Relaxed structures from a DFT study of Y on Si's site in Si (Fd-3m); Y relaxed off the site

They can include metastable forms, forms that only their symmetry keeps from distorting, and reference structures, such as a clean host or a free molecule. Many lattices were held, and may come from another functional.

A supercell with the defect (63 Si and 1 Y atoms, charge +1), relaxed in r2SCAN:
64
Lattice="0 0 10.8796 0 -10.8796 0 10.8796 0 0" pbc="T T T"
Si 8.736 -7.376 0.54
Si 3.505 -2.145 0.54
Si 3.395 -7.486 0.632
Si 6.12 -4.76 0.645
Si 8.846 -2.035 0.632
Si 6.12 -10.2 0.664
Si 0.68 -4.76 0.664
Y 0.681 -10.199 1.579
Si 4.764 -8.827 2.003
Si 2.053 -6.116 2.003
Si 7.447 -6.087 2.024
Si 4.793 -3.433 2.024
Si 10.187 -3.404 2.003
Si 7.476 -0.693 2.003
Si 9.735 -8.374 2.331
Si 2.506 -1.145 2.33
Si 3.464 -10.197 3.42
Si 8.777 -10.204 3.42
Si 6.119 -7.484 3.384
Si 0.684 -7.416 3.42
Si 3.396 -4.761 3.384
Si 8.844 -4.759 3.384
Si 0.677 -2.104 3.42
Si 6.121 -2.036 3.384
Si 2.014 -8.867 4.747
Si 4.76 -6.121 4.738
Si 7.481 -3.4 4.739
Si 10.227 -0.654 4.747
Si 7.449 -8.823 4.801
Si 10.183 -6.089 4.801
Si 2.058 -3.431 4.801
Si 4.792 -0.698 4.801
Si 0.681 -10.2 6.144
Si 3.395 -7.485 6.085
Si 8.846 -7.486 6.138
Si 6.12 -4.76 6.099
Si 3.394 -2.034 6.138
Si 8.845 -2.035 6.085
Si 6.121 -10.2 6.161
Si 0.681 -4.76 6.161
Si 4.726 -8.845 7.476
Si 10.202 -8.842 7.505
Si 2.035 -6.155 7.476
Si 7.474 -6.114 7.469
Si 4.767 -3.407 7.469
Si 10.205 -3.365 7.476
Si 2.039 -0.679 7.505
Si 7.515 -0.675 7.476
Si 6.097 -7.475 8.809
Si 3.405 -4.784 8.809
Si 8.835 -4.737 8.809
Si 6.144 -2.045 8.809
Si 3.365 -10.17 8.865
Si 8.876 -10.23 8.865
Si 0.71 -7.516 8.865
Si 0.65 -2.004 8.865
Si 7.45 -8.861 10.144
Si 10.221 -6.09 10.144
Si 2.02 -3.43 10.144
Si 4.79 -0.66 10.144
Si 4.762 -6.118 10.19
Si 7.478 -3.402 10.19
Si 1.986 -8.895 10.28
Si 10.255 -0.625 10.281

A supercell with the defect (215 Si and 1 Y atoms, charge +1), relaxed in r2SCAN:
216
Lattice="0 0 16.3194 0 -16.3194 0 16.3194 0 0" pbc="T T T"
Si 3.405 -12.916 0.638
Si 14.152 -12.792 0.568
Si 3.521 -2.162 0.568
Si 14.276 -2.045 0.639
Si 6.135 -15.644 0.675
Si 11.549 -15.635 0.675
Si 8.838 -12.917 0.675
Si 0.676 -10.189 0.675
Si 6.13 -10.191 0.677
Si 11.514 -10.154 0.664
Si 3.403 -7.484 0.674
Si 8.839 -7.479 0.673
Si 14.277 -7.478 0.675
Si 0.684 -4.775 0.675
Si 6.165 -4.805 0.658
Si 11.551 -4.77 0.677
Si 8.844 -2.043 0.674
Y 0.708 -15.665 1.558
Si 4.775 -14.261 2.009
Si 10.192 -14.278 2.038
Si 7.481 -11.557 2.036
Si 2.056 -11.549 2.011
Si 12.853 -11.493 2.031
Si 4.761 -8.84 2.036
Si 10.179 -8.819 2.043
Si 15.638 -8.832 2.037
Si 2.041 -6.13 2.037
Si 7.497 -6.137 2.043
Si 12.917 -6.121 2.036
Si 4.827 -3.467 2.031
Si 10.2 -3.401 2.036
Si 15.621 -3.415 2.009
Si 7.49 -0.681 2.037
Si 12.909 -0.696 2.011
Si 15.203 -13.843 2.303
Si 2.523 -1.163 2.368
Si 3.465 -15.626 3.427
Si 8.841 -15.639 3.402
Si 14.214 -15.64 3.42
Si 0.68 -12.854 3.42
Si 6.125 -12.92 3.398
Si 11.548 -12.91 3.391
Si 3.397 -10.196 3.397
Si 8.837 -10.198 3.399
Si 14.27 -10.188 3.391
Si 0.68 -7.481 3.402
Si 6.121 -7.484 3.398
Si 11.558 -7.476 3.399
Si 3.41 -4.775 3.39
Si 8.844 -4.761 3.398
Si 14.28 -4.765 3.398
Si 0.666 -2.104 3.427
Si 6.135 -2.05 3.39
Si 11.556 -2.037 3.397
Si 4.761 -11.557 4.749
Si 12.917 -3.401 4.749
Si 2.016 -14.295 4.757
Si 7.485 -14.277 4.762
Si 12.882 -14.257 4.798
Si 10.194 -11.554 4.764
Si 15.617 -11.522 4.798
Si 2.041 -8.836 4.761
Si 7.478 -8.841 4.761
Si 12.914 -8.834 4.764
Si 4.765 -6.126 4.764
Si 10.201 -6.118 4.761
Si 15.637 -6.125 4.762
Si 2.063 -3.44 4.798
Si 7.487 -3.405 4.764
Si 4.8 -0.703 4.798
Si 10.197 -0.681 4.761
Si 15.655 -0.656 4.757
Si 0.679 -15.638 6.142
Si 6.144 -15.632 6.14
Si 11.537 -15.643 6.14
Si 3.4 -12.917 6.102
Si 8.839 -12.916 6.124
Si 14.278 -12.917 6.136
Si 0.684 -10.177 6.14
Si 6.118 -10.201 6.119
Si 11.559 -10.199 6.121
Si 3.402 -7.483 6.122
Si 8.839 -7.479 6.117
Si 14.276 -7.479 6.124
Si 0.673 -4.784 6.14
Si 6.12 -4.76 6.119
Si 11.561 -4.758 6.119
Si 3.402 -2.042 6.136
Si 8.843 -2.042 6.123
Si 14.277 -2.04 6.102
Si 4.75 -14.282 7.475
Si 10.189 -14.272 7.495
Si 15.635 -14.275 7.496
Si 2.035 -11.566 7.476
Si 7.475 -11.558 7.48
Si 12.913 -11.553 7.49
Si 4.76 -8.844 7.481
Si 10.197 -8.837 7.479
Si 15.633 -8.829 7.495
Si 2.047 -6.13 7.493
Si 7.48 -6.12 7.479
Si 12.918 -6.115 7.48
Si 4.766 -3.405 7.49
Si 10.204 -3.4 7.481
Si 15.642 -3.39 7.475
Si 2.042 -0.682 7.494
Si 7.49 -0.687 7.494
Si 12.926 -0.674 7.477
Si 3.399 -15.636 8.848
Si 14.28 -15.643 8.849
Si 0.683 -12.92 8.849
Si 6.111 -12.918 8.834
Si 11.561 -12.92 8.848
Si 3.401 -10.208 8.836
Si 8.838 -10.199 8.837
Si 14.28 -10.2 8.848
Si 6.12 -7.481 8.837
Si 11.559 -7.478 8.837
Si 3.399 -4.759 8.847
Si 8.841 -4.76 8.837
Si 14.278 -4.751 8.834
Si 0.677 -2.039 8.848
Si 6.119 -2.039 8.847
Si 11.568 -2.041 8.836
Si 8.839 -15.638 8.851
Si 0.679 -7.479 8.851
Si 2.038 -14.281 10.212
Si 7.467 -14.28 10.197
Si 12.922 -14.278 10.209
Si 4.755 -11.565 10.203
Si 10.196 -11.557 10.199
Si 15.639 -11.562 10.209
Si 2.038 -8.85 10.198
Si 7.479 -8.839 10.198
Si 12.917 -8.836 10.199
Si 4.762 -6.122 10.199
Si 10.2 -6.119 10.198
Si 15.64 -6.107 10.197
Si 2.04 -3.397 10.207
Si 7.483 -3.402 10.199
Si 12.925 -3.395 10.203
Si 4.757 -0.68 10.207
Si 10.21 -0.678 10.198
Si 15.641 -0.678 10.212
Si 8.83 -12.918 11.549
Si 14.278 -7.47 11.549
Si 0.681 -15.64 11.575
Si 6.115 -15.637 11.563
Si 11.565 -15.642 11.565
Si 3.399 -12.923 11.57
Si 14.288 -12.927 11.572
Si 0.683 -10.205 11.565
Si 6.118 -10.202 11.554
Si 11.558 -10.198 11.556
Si 3.402 -7.488 11.551
Si 8.84 -7.48 11.556
Si 0.678 -4.755 11.563
Si 6.122 -4.762 11.556
Si 11.562 -4.758 11.554
Si 3.392 -2.032 11.57
Si 8.848 -2.042 11.551
Si 14.283 -2.039 11.57
Si 4.753 -14.288 12.931
Si 10.189 -14.278 12.905
Si 15.644 -14.284 12.944
Si 2.033 -11.569 12.932
Si 7.475 -11.56 12.914
Si 12.918 -11.558 12.913
Si 4.758 -8.845 12.914
Si 10.199 -8.839 12.917
Si 15.638 -8.829 12.905
Si 2.039 -6.128 12.906
Si 7.48 -6.12 12.916
Si 12.92 -6.115 12.914
Si 4.76 -3.4 12.912
Si 10.205 -3.398 12.914
Si 15.649 -3.392 12.931
Si 2.036 -0.676 12.944
Si 7.488 -0.679 12.906
Si 12.93 -0.673 12.933
Si 14.307 -15.663 14.308
Si 3.373 -15.614 14.306
Si 8.841 -15.64 14.273
Si 0.704 -12.946 14.308
Si 6.117 -12.919 14.276
Si 11.543 -12.915 14.26
Si 3.402 -10.204 14.277
Si 8.835 -10.199 14.271
Si 14.275 -10.183 14.261
Si 0.68 -7.481 14.273
Si 6.122 -7.487 14.269
Si 11.559 -7.475 14.271
Si 3.405 -4.775 14.261
Si 8.847 -4.762 14.269
Si 14.279 -4.757 14.275
Si 0.655 -2.013 14.307
Si 6.135 -2.045 14.261
Si 11.564 -2.042 14.277
Si 7.483 -14.275 15.631
Si 12.891 -14.295 15.604
Si 10.191 -11.555 15.632
Si 4.778 -11.544 15.64
Si 15.655 -11.531 15.604
Si 2.042 -8.839 15.632
Si 7.483 -8.836 15.635
Si 12.915 -8.831 15.632
Si 4.763 -6.13 15.63
Si 10.196 -6.123 15.635
Si 15.635 -6.123 15.631
Si 2.02 -3.429 15.605
Si 7.49 -3.403 15.63
Si 12.904 -3.418 15.64
Si 4.789 -0.66 15.605
Si 10.199 -0.682 15.632
Si 1.998 -14.32 15.717
Si 15.681 -0.638 15.718

A supercell with the defect (63 Si and 1 Y atoms, charge +1), relaxed in HSE06 with r2SCAN's correction to the forces for the k-mesh:
64
Lattice="0 0 10.8634 0 -10.8634 0 10.8634 0 0" pbc="T T T"
Si 8.725 -7.367 0.54
Si 3.498 -2.14 0.54
Si 3.39 -7.475 0.628
Si 8.833 -2.032 0.628
Si 6.112 -10.185 0.668
Si 0.68 -4.754 0.668
Si 6.112 -4.754 0.65
Y 0.68 -10.185 1.612
Si 4.755 -8.81 2.003
Si 2.052 -6.106 2.003
Si 7.438 -6.08 2.025
Si 4.781 -3.423 2.025
Si 10.168 -3.397 2.003
Si 7.464 -0.694 2.003
Si 9.709 -8.351 2.349
Si 2.51 -1.152 2.349
Si 3.463 -10.177 3.421
Si 8.761 -10.194 3.421
Si 6.113 -7.475 3.381
Si 0.689 -7.403 3.421
Si 3.39 -4.753 3.381
Si 8.833 -4.755 3.381
Si 0.671 -2.105 3.421
Si 6.111 -2.032 3.381
Si 2.009 -8.853 4.75
Si 4.753 -6.109 4.734
Si 7.466 -3.395 4.734
Si 10.211 -0.651 4.75
Si 7.435 -8.809 4.801
Si 10.167 -6.077 4.801
Si 2.053 -3.426 4.801
Si 4.784 -0.695 4.801
Si 0.68 -10.185 6.143
Si 3.393 -7.473 6.078
Si 8.835 -7.477 6.132
Si 6.112 -4.754 6.093
Si 3.388 -2.03 6.132
Si 8.83 -2.035 6.078
Si 6.112 -10.185 6.161
Si 0.68 -4.754 6.161
Si 4.714 -8.83 7.473
Si 10.184 -8.826 7.503
Si 2.032 -6.148 7.473
Si 7.462 -6.104 7.462
Si 4.757 -3.399 7.462
Si 10.187 -3.356 7.473
Si 2.035 -0.677 7.503
Si 7.506 -0.674 7.473
Si 6.089 -7.465 8.799
Si 3.401 -4.776 8.799
Si 8.822 -4.731 8.799
Si 6.134 -2.043 8.799
Si 3.356 -10.152 8.861
Si 8.868 -10.219 8.861
Si 0.714 -7.51 8.861
Si 0.646 -1.998 8.861
Si 7.438 -8.849 10.133
Si 10.207 -6.08 10.133
Si 2.012 -3.423 10.133
Si 4.781 -0.654 10.133
Si 4.755 -6.106 10.18
Si 7.464 -3.397 10.18
Si 1.97 -8.891 10.287
Si 10.249 -0.612 10.287

A supercell with the defect (63 Si and 1 Y atoms, charge +1), relaxed in PBEsol with r2SCAN's correction to the forces for the k-mesh:
64
Lattice="0 0 10.8716 0 -10.8716 0 10.8716 0 0" pbc="T T T"
Si 8.9 -7.558 0.537
Si 3.382 -7.535 0.639
Si 3.486 -2.144 0.607
Si 8.849 -2.022 0.627
Si 6.116 -10.222 0.667
Si 0.68 -4.76 0.667
Si 6.155 -4.817 0.666
Y 0.475 -9.398 1.487
Si 4.757 -8.859 2.025
Si 2.049 -6.129 2.009
Si 10.192 -3.383 2.011
Si 2.167 -0.828 1.961
Si 7.461 -0.73 2.016
Si 7.578 -6.221 2.072
Si 4.818 -3.467 2.062
Si 9.314 -7.941 2.877
Si 3.407 -10.256 3.346
Si 0.723 -2.066 3.345
Si 8.824 -10.268 3.37
Si 6.134 -7.548 3.401
Si 3.407 -4.795 3.39
Si 8.867 -4.751 3.394
Si 6.115 -2.052 3.409
Si 0.713 -7.321 3.538
Si 2.027 -8.882 4.725
Si 4.775 -6.158 4.74
Si 10.226 -0.708 4.723
Si 7.47 -8.926 4.774
Si 2.046 -3.438 4.754
Si 7.476 -3.421 4.759
Si 4.746 -0.715 4.782
Si 10.178 -6.02 4.88
Si 0.674 -10.22 6.109
Si 3.398 -7.522 6.081
Si 8.826 -7.523 6.1
Si 6.118 -4.795 6.104
Si 3.381 -2.081 6.113
Si 8.861 -2.063 6.091
Si 6.108 -10.264 6.151
Si 0.693 -4.691 6.227
Si 10.186 -8.87 7.477
Si 4.771 -8.848 7.457
Si 2.074 -6.148 7.461
Si 7.485 -6.143 7.467
Si 4.766 -3.431 7.462
Si 2.019 -0.721 7.472
Si 7.514 -0.729 7.475
Si 10.211 -3.307 7.568
Si 3.447 -10.271 8.774
Si 0.706 -7.539 8.816
Si 6.107 -7.488 8.826
Si 3.396 -4.781 8.819
Si 8.849 -4.772 8.807
Si 6.156 -2.102 8.804
Si 8.866 -10.256 8.853
Si 0.636 -1.914 8.967
Si 2.112 -8.93 10.096
Si 7.454 -8.886 10.142
Si 10.238 -6.118 10.143
Si 4.759 -6.121 10.188
Si 2.027 -3.413 10.156
Si 7.5 -3.439 10.193
Si 4.814 -0.731 10.153
Si 10.285 -0.464 10.432

A supercell with the defect (63 Si and 1 Y atoms, charge +1), relaxed in PBEsol with r2SCAN's correction to the forces for the k-mesh:
64
Lattice="0 0 10.8716 0 -10.8716 0 10.8716 0 0" pbc="T T T"
Si 8.743 -7.384 0.514
Si 3.489 -2.13 0.514
Si 3.38 -7.493 0.619
Si 8.852 -2.021 0.619
Si 6.116 -10.193 0.668
Si 0.68 -4.757 0.668
Si 6.116 -4.757 0.652
Y 0.68 -10.193 1.705
Si 4.755 -8.813 1.998
Si 2.057 -6.114 1.998
Si 7.457 -6.098 2.016
Si 4.772 -3.413 2.016
Si 10.172 -3.396 1.998
Si 7.473 -0.698 1.998
Si 9.679 -8.32 2.384
Si 2.55 -1.191 2.384
Si 3.463 -10.18 3.42
Si 8.769 -10.206 3.42
Si 6.123 -7.485 3.378
Si 0.693 -7.41 3.42
Si 3.388 -4.75 3.378
Si 8.844 -4.764 3.378
Si 0.668 -2.104 3.42
Si 6.109 -2.029 3.378
Si 4.759 -6.111 4.724
Si 7.47 -3.4 4.724
Si 2.009 -8.861 4.752
Si 7.441 -8.821 4.805
Si 10.18 -6.082 4.805
Si 2.049 -3.429 4.805
Si 4.788 -0.69 4.805
Si 10.22 -0.65 4.752
Si 3.398 -7.475 6.071
Si 8.844 -7.485 6.132
Si 6.116 -4.757 6.09
Si 3.388 -2.03 6.132
Si 8.834 -2.039 6.071
Si 0.68 -10.193 6.152
Si 6.116 -10.193 6.177
Si 0.68 -4.757 6.177
Si 4.708 -8.832 7.48
Si 10.191 -8.832 7.512
Si 2.037 -6.162 7.48
Si 7.468 -6.109 7.461
Si 4.761 -3.402 7.461
Si 10.191 -3.349 7.48
Si 2.037 -0.679 7.512
Si 7.521 -0.678 7.48
Si 6.092 -7.467 8.801
Si 3.406 -4.781 8.801
Si 8.826 -4.733 8.801
Si 6.14 -2.047 8.801
Si 8.888 -10.236 8.875
Si 3.344 -10.15 8.875
Si 0.724 -7.529 8.875
Si 0.637 -1.985 8.875
Si 7.441 -8.864 10.128
Si 10.223 -6.082 10.128
Si 2.006 -3.429 10.128
Si 4.788 -0.647 10.128
Si 4.757 -6.113 10.188
Si 7.472 -3.398 10.188
Si 1.933 -8.937 10.333
Si 10.296 -0.574 10.333
